Relaxed structures: La2Pt3Hg3

Biaxial strain was applied to La2Pt3Hg3 in the (001) plane. Positive strain is tensile. Indices refer to the conventional cell of the ordered crystal (Amm2). The atoms and the rest of the lattice relaxed, so that the only stress is the imposed one.

La2Pt3Hg3 (Amm2), relaxed in PBEsol (VASP):
{"group": "Amm2", "cell": {"a": 4.562, "b": 6.041, "c": 12.844}, "sites": [["Hg", "2a", 0, 0, 0.1271], ["Hg", "4e", 0.5, 0.2356, 0.5586], ["La", "2a", 0, 0, 0.7212], ["La", "2b", 0.5, 0, 0.3201], ["Pt", "2b", 0.5, 0, 0.8697], ["Pt", "4d", 0, 0.2486, 0.9224]]}

La2Pt3Hg3 (Amm2), -0.8% biaxial strain in the (001) plane, relaxed in r2SCAN (VASP):
{"group": "Amm2", "cell": {"a": 4.536, "b": 6.118, "c": 13.269}, "sites": [["Hg", "2a", 0, 0, 0.1298], ["Hg", "4e", 0.5, 0.2349, 0.5564], ["La", "2a", 0, 0, 0.7235], ["La", "2b", 0.5, 0, 0.3224], ["Pt", "2b", 0.5, 0, 0.8687], ["Pt", "4d", 0, 0.2468, 0.9215]]}

La2Pt3Hg3 (Amm2), -0.8% biaxial strain in the (001) plane, relaxed in PBEsol (VASP):
{"group": "Amm2", "cell": {"a": 4.526, "b": 5.993, "c": 13.004}, "sites": [["Hg", "2a", 0, 0, 0.1274], ["Hg", "4e", 0.5, 0.2352, 0.5578], ["La", "2a", 0, 0, 0.7224], ["La", "2b", 0.5, 0, 0.3196], ["Pt", "2b", 0.5, 0, 0.8701], ["Pt", "4d", 0, 0.2491, 0.9225]]}

La2Pt3Hg3 (Amm2), -1.6% biaxial strain in the (001) plane, relaxed in r2SCAN (VASP):
{"group": "Amm2", "cell": {"a": 4.499, "b": 6.069, "c": 13.437}, "sites": [["Hg", "2a", 0, 0, 0.1308], ["Hg", "4e", 0.5, 0.2348, 0.5555], ["La", "2a", 0, 0, 0.7242], ["La", "2b", 0.5, 0, 0.3222], ["Pt", "2b", 0.5, 0, 0.8686], ["Pt", "4d", 0, 0.2475, 0.9216]]}

La2Pt3Hg3 (Amm2), -1.6% biaxial strain in the (001) plane, relaxed in PBEsol (VASP):
{"group": "Amm2", "cell": {"a": 4.489, "b": 5.944, "c": 13.163}, "sites": [["Hg", "2a", 0, 0, 0.1281], ["Hg", "4e", 0.5, 0.2351, 0.5569], ["La", "2a", 0, 0, 0.7233], ["La", "2b", 0.5, 0, 0.3192], ["Pt", "2b", 0.5, 0, 0.8702], ["Pt", "4d", 0, 0.2494, 0.9227]]}

La2Pt3Hg3 (Amm2), -2.4% biaxial strain in the (001) plane, relaxed in r2SCAN (VASP):
{"group": "Amm2", "cell": {"a": 4.463, "b": 6.02, "c": 13.613}, "sites": [["Hg", "2a", 0, 0, 0.1319], ["Hg", "4e", 0.5, 0.2349, 0.5547], ["La", "2a", 0, 0, 0.7248], ["La", "2b", 0.5, 0, 0.322], ["Pt", "2b", 0.5, 0, 0.8686], ["Pt", "4d", 0, 0.248, 0.9216]]}

La2Pt3Hg3 (Amm2), -2.4% biaxial strain in the (001) plane, relaxed in PBEsol (VASP):
{"group": "Amm2", "cell": {"a": 4.453, "b": 5.896, "c": 13.329}, "sites": [["Hg", "2a", 0, 0, 0.1289], ["Hg", "4e", 0.5, 0.2352, 0.5562], ["La", "2a", 0, 0, 0.7241], ["La", "2b", 0.5, 0, 0.3188], ["Pt", "2b", 0.5, 0, 0.8704], ["Pt", "4d", 0, 0.25, 0.9227]]}

La2Pt3Hg3 (Amm2), -2.4% biaxial strain in the (001) plane, other dimensions held, relaxed in r2SCAN (VASP):
{"group": "Amm2", "cell": {"a": 4.463, "b": 6.02, "c": 13.108}, "sites": [["Hg", "2a", 0, 0, 0.1301], ["Hg", "4e", 0.5, 0.2342, 0.5578], ["La", "2a", 0, 0, 0.7213], ["La", "2b", 0.5, 0, 0.3187], ["Pt", "2b", 0.5, 0, 0.869], ["Pt", "4d", 0, 0.2496, 0.4227]]}

La2Pt3Hg3 (Amm2), -2.4% biaxial strain in the (001) plane, other dimensions held, relaxed in PBEsol (VASP):
{"group": "Amm2", "cell": {"a": 4.453, "b": 5.896, "c": 12.844}, "sites": [["Hg", "2a", 0, 0, 0.1286], ["Hg", "4e", 0.5, 0.2349, 0.559], ["La", "2a", 0, 0, 0.72], ["La", "2b", 0.5, 0, 0.3165], ["Pt", "2b", 0.5, 0, 0.8698], ["Pt", "4d", 0, 0.2483, 0.4236]]}
